Crystal record: La3Al5MnO14 (P321)

The starting structure is that of La3Ga5SnO14 (P321), with Sn replaced by Mn, and Ga replaced by Al.

Method
VASP relaxed the atoms and the lattice in PBE+U, with PBE PAW potentials (O, Al, Mn_pv, La), a 520 eV cutoff, Gaussian smearing of 0.05 eV, U = 3.9 eV on Mn d and 3×3×5 k-points along the computed cell's own vectors. r2SCAN was run once at that geometry, with no U, from the same starting spins. The spins are collinear and spin–orbit coupling is left out, so no moment has an orbital part. An atom's moment is the part within a sphere round it, so the atoms' moments needn't add up to the cell's. In a test, such moments on V to Ni lay typically 0.2 to 0.4 μB from measured ordered moments.

Computing times, on virtual CPUs of a shared server
Method | k-points | Work | Runs | Total CPU time
PBE+U (VASP) | 3×3×5 | 1 cell of 23 atoms, relaxed | 2 | 29 min
r2SCAN (VASP) | 3×3×5 | 1 cell of 23 atoms, fixed geometry | 1 | 38 min
A total includes any relaxation, mostly from another method's geometry, and further runs for band edges, spin states, other properties or references, whose cells and meshes can differ.

The PBE+U formation energy is against the pure elements, each relaxed by the same method but with no U on Mn. It includes the fitted corrections of Wang et al. (2021) that the Materials Project uses: −0.687 eV for each O and −1.668 eV for each Mn. In a test on known compounds, such values lay typically 0.05 eV per atom from measured enthalpies, and over 0.18 in one case of ten. It doesn't show whether the crystal is stable against other compounds.

Structure
The crystal is trigonal, P321 (No. 150), with a = 8.158 Å, c = 5.015 Å. These and the sites are of the conventional cell, and the computed one has 23 atoms.

Element | Site | Position | Spin moment in PBE+U (μB) | Spin moment in r2SCAN (μB)
O | 6g | 0.2162, 0.0833, 0.2364 | −0.03 | 0.00
O | 6g | 0.3043, 0.4565, 0.3213 | 0.00 | 0.00
O | 2d | 2/3, 1/3, 0.1846 | 0.00 | 0.00
Al | 2d | 1/3, 2/3, 0.4668 | 0.00 | 0.00
Al | 3f | 0, 0.7580, 1/2 | 0.00 | 0.00
Mn | 1a | 0, 0, 0 | 3.11 | 2.90
La | 3e | 0, 0.4201, 0 | 0.00 | 0.00

Results
Net spin moment of the 23-atom cell: PBE+U gives 3.00 μB, r2SCAN gives 3.00 μB
Formation energy: PBE+U gives −3.427 eV/atom
Volume: PBE+U gives 12.57 Å³ per atom

In PBE+U the state given has parallel spins, and a gap at the computed k-points. Its spins started with sizes of 5 μB on Mn. The crystal was relaxed from a start with parallel spins. No other order was tried, so the true one is left open. The relaxation kept the symmetry of the atoms and their starting spins. Any distortions of under 0.02 Å were then averaged out.